Tetragonal LaMo2SiGeC from first principles

LaMo2SiGeC was modelled from LaCr2Si2C (P4/mmm) by replacing 50% of the Si by Ge in an ordered pattern, then replacing Cr by Mo.

Structure relaxed by r2SCAN in our DFT code. Relaxed separately: the hybrid HISS (our DFT code), PBEsol (our DFT code) and the machine-learned potential PET-OMat-S.

Computing times, on virtual CPUs of a shared AMD EPYC server
Method | k-points | One run
r2SCAN (our DFT code) | 9×9×7 | 47 s on 1 CPU
PBEsol (our DFT code) | 9×9×7 | 44 s on 1 CPU
r2SCAN (our DFT code, second run) | 9×9×7 | 27 s on 1 CPU
r2SCAN+SOC (VASP) | 9×9×7 | not given
HISS (our DFT code) | 7×7×6 | 1.7 min on 2 CPUs
PET-OMat-S | n/a | under 1 s on 1 CPU
PBEsol+DMFT (w2dynamics) | 12×12×8 | not given
One run is the wall time to compute the 6-atom cell from scratch, at fixed geometry with those k-points, plus any analysis of its bands, orbitals and charges, which differs between methods. DMFT's k-points and times are for primitive cells, which can have fewer atoms, and one run covers its bands and all the iterations of its loop.

The formation energy's elemental references include diamond-cubic C. HISS tends to make a metal's bands too wide and its moments too large, so a GGA is often nearer to measurement. HISS is a doubly range-separated hybrid on PBE, with exact exchange only at middle range. The density of states is a broadened average over interpolated bands, and can be 20% or more from the value at the Fermi level itself.

Tetragonal, P4mm (No. 99), with a = 4.243 Å, c = 5.560 Å
C 1a (0, 0, 0.491)
Ge 1b (1/2, 1/2, 0.218)
Si 1b (1/2, 1/2, 0.770)
Mo 2c (0, 1/2, 0.510)
La 1a (0, 0, 0.002)

At 0 K, PBEsol finds no imaginary vibration at the zone centre.

Property | r2SCAN | HISS | PBEsol | PET-OMat-S
Formation energy (eV/atom) | −0.510 | n/a | −0.517 | −0.461
Volume per atom (Å³) | 16.68 | 16.32 | 16.27 | 16.79
Bulk modulus (GPa) | 168 | n/a | 174 | 152
Density of states at E_F (states/eV per atom) | 0.43 | 0.26 | 0.48 | n/a
Shear modulus (GPa) | 106 | n/a | 106 | 88
Debye temperature from elasticity (K) | 490 | n/a | 489 | 448
Highest phonon at Γ (cm⁻¹) | n/a | n/a | 538 | 500

It has no band gap in r2SCAN, and the states at the Fermi level are mainly Mo d. It has none in HISS either. VdW-DF2 in the program VASP disagrees on the volume per atom, giving 17.98 Å³. Dynamical mean-field theory (PBEsol+DMFT in w2dynamics; U = 3.2 eV and J = 0.53 eV on Mo d; no 4f states) describes the paramagnet at 600 K. Such results depend on U and J. The paramagnet is a Fermi liquid. It has a mass enhancement of 1.1 and no large unscreened d moment.